Relaxed structures: Sr2LuRuO6

In Sr2LuRuO6, every Sr atom was replaced by Ca or Ba. Each began in the structure of Sr2LuRuO6, and the atoms and the lattice relaxed within its symmetry.

Ca2LuRuO6 (P4/mmm), spin-polarized, unstable to distortion according to a learned potential, relaxed in PBEsol (VASP):
{"group": "P4/mmm", "cell": {"a": 4.052, "c": 7.983}, "sites": [["Ca", "2g", 0, 0, 0.2443], ["Lu", "1c", 0.5, 0.5, 0], ["O", "2e", 0, 0.5, 0.5], ["O", "2f", 0, 0.5, 0], ["O", "2h", 0.5, 0.5, 0.2664], ["Ru", "1d", 0.5, 0.5, 0.5]]}

Ba2LuRuO6 (P4/mmm), spin-polarized, unstable to distortion according to a learned potential, relaxed in PBEsol (VASP):
{"group": "P4/mmm", "cell": {"a": 4.15, "c": 8.189}, "sites": [["Ba", "2g", 0, 0, 0.2502], ["Lu", "1c", 0.5, 0.5, 0], ["O", "2e", 0, 0.5, 0.5], ["O", "2f", 0, 0.5, 0], ["O", "2h", 0.5, 0.5, 0.2697], ["Ru", "1d", 0.5, 0.5, 0.5]]}

Ba2LuRuO6 (P4/mmm), held on the lattice of Sr2LuRuO6, spin-polarized, relaxed in r2SCAN (VASP):
{"group": "P4/mmm", "cell": {"a": 4.114, "c": 8.13}, "sites": [["Ba", "2g", 0, 0, 0.249], ["Lu", "1c", 0.5, 0.5, 0], ["O", "2e", 0, 0.5, 0.5], ["O", "2f", 0, 0.5, 0], ["O", "2h", 0.5, 0.5, 0.2683], ["Ru", "1d", 0.5, 0.5, 0.5]]}

Ba2LuRuO6 (P4/mmm), held on the lattice of Sr2LuRuO6, spin-polarized, relaxed in PBEsol (VASP):
{"group": "P4/mmm", "cell": {"a": 4.091, "c": 8.068}, "sites": [["Ba", "2g", 0, 0, 0.25], ["Lu", "1c", 0.5, 0.5, 0], ["O", "2e", 0, 0.5, 0.5], ["O", "2f", 0, 0.5, 0], ["O", "2h", 0.5, 0.5, 0.2677], ["Ru", "1d", 0.5, 0.5, 0.5]]}
